Trigonal MgMn7S4Se4 from first principles

This crystal was built from MgZn7S4Se4 (P3m1; itself made from ZnSe by substitution) by replacing Zn by Mn.

Method
Structure relaxed by r2SCAN in the program VASP. Also run on that structure: the hybrid HSE06 (VASP).

Computing times, on virtual CPUs of a shared Intel Xeon server
Method | k-points | One run
r2SCAN (VASP) | 10×10×1 | not given
r2SCAN (GPAW) | 10×10×1 | 58 min on 8 CPUs
HSE06 (VASP) | 6×6×1 | not given
PBEsol+DMFT (w2dynamics) | 10×10×2 | not given
One run is the wall time to compute the 16-atom cell from scratch, at fixed geometry with those k-points, plus any analysis of its bands, orbitals and charges, which differs between methods. DMFT's k-points and times are for primitive cells, which can have fewer atoms, and one run covers its bands and all the iterations of its loop.

The formation energy's elemental references include antiferromagnetic fcc Mn and the S8 molecule. Bulk MgMn7S4Se4 was computed with parallel spins. At its relaxed geometry under PBEsol, one antiparallel start ends about 165 meV per magnetic atom lower, so the moment, gap and stability given are not the ground state's.

Structure
The crystal is trigonal, P3m1 (No. 156), with a = 4.101 Å, c = 26.562 Å. Its sites are Mg 1b (1/3, 2/3, 0.2429); S 1b (1/3, 2/3, 0.0982), 1c (2/3, 1/3, 0.2163), 1c (2/3, 1/3, 0.4661), 1b (1/3, 2/3, 0.8482); Mn 1b (1/3, 2/3, 0.0064), 1c (2/3, 1/3, 0.1251), 1c (2/3, 1/3, 0.3743), 1b (1/3, 2/3, 0.4928), 1c (2/3, 1/3, 0.6248), 1b (1/3, 2/3, 0.7563), 1c (2/3, 1/3, 0.8751); Se 1b (1/3, 2/3, 0.3401), 1b (1/3, 2/3, 0.5899), 1c (2/3, 1/3, 0.7215), 1c (2/3, 1/3, 0.9719).

Properties
Band gap (eV): r2SCAN gives 0.86, HSE06 gives 1.87
Formation energy (eV/atom): r2SCAN gives −1.043
Spin moment per atom (μB): r2SCAN gives 2.19, HSE06 gives 2.19
Volume per atom (Å³): r2SCAN gives 24.17

In r2SCAN the valence edge is mainly Se p and Mn d; the conduction edge is mainly Mn d. PBEsol in the program Quantum ESPRESSO disagrees on the formation energy, giving −0.419 eV/atom. The machine-learned potential PET-OMat-S disagrees on the formation energy, giving −0.561 eV/atom. Dynamical mean-field theory (PBEsol+DMFT in w2dynamics; U = 6 eV and J = 0.76 eV on Mn d; a static U of 3 eV on S p and 3 eV on Se p) describes the paramagnet at 600 K. Such results depend on U and J, and a gap is typically 0.6 eV off. The paramagnet is an insulator, whose gap is set by a wide band with few states. It has a gap of about 2.5 eV and unscreened d moments of up to 4.8 μB.

Stability
At 0 K, the machine-learned potential PET-OMat-S finds no imaginary vibration in a supercell of 64 atoms.